Relaxed structures: Ba2TiMnSb4

Shear strain was applied to Ba2TiMnSb4 between [110] and [001]. The strain is the decrease of the right angle between them, in hundredths of a radian. Only the atoms relaxed in the strained cells.

Ba2TiMnSb4 (I-4m2), +0.75% shear strain between [110] and [001], spin-polarized, relaxed in PBE (doubtful):
{"group": "C2", "cell": {"a": 6.292, "b": 6.292, "c": 12.813, "beta": 103.78}, "sites": [["Ba", "4c", 0.1125, 0.0001, 0.2241], ["Mn", "2b", 0, 0.249, 0.5], ["Sb", "4c", 0.185, 0.5, 0.3688], ["Sb", "4c", 0.2494, 0.2499, 0.9993], ["Ti", "2b", 0, 0.7508, 0.5]]}

Ba2TiMnSb4 (I-4m2), +1.5% shear strain between [110] and [001], spin-polarized, relaxed in PBE (doubtful):
{"group": "C2", "cell": {"a": 6.292, "b": 6.292, "c": 12.791, "beta": 103.38}, "sites": [["Ba", "4c", 0.113, 0.0003, 0.2241], ["Mn", "2b", 0, 0.248, 0.5], ["Sb", "4c", 0.1857, 0.5, 0.3689], ["Sb", "4c", 0.2492, 0.2499, 0.9993], ["Ti", "2b", 0, 0.7517, 0.5]]}

Ba2TiMnSb4 (I-4m2), +2.25% shear strain between [110] and [001], spin-polarized, relaxed in PBE (doubtful):
{"group": "C2", "cell": {"a": 6.292, "b": 6.292, "c": 12.768, "beta": 102.97}, "sites": [["Ba", "4c", 0.1135, 0.0004, 0.2242], ["Mn", "2b", 0, 0.247, 0.5], ["Sb", "4c", 0.1863, 0.5, 0.3689], ["Sb", "4c", 0.2489, 0.2498, 0.9993], ["Ti", "2b", 0, 0.7525, 0.5]]}
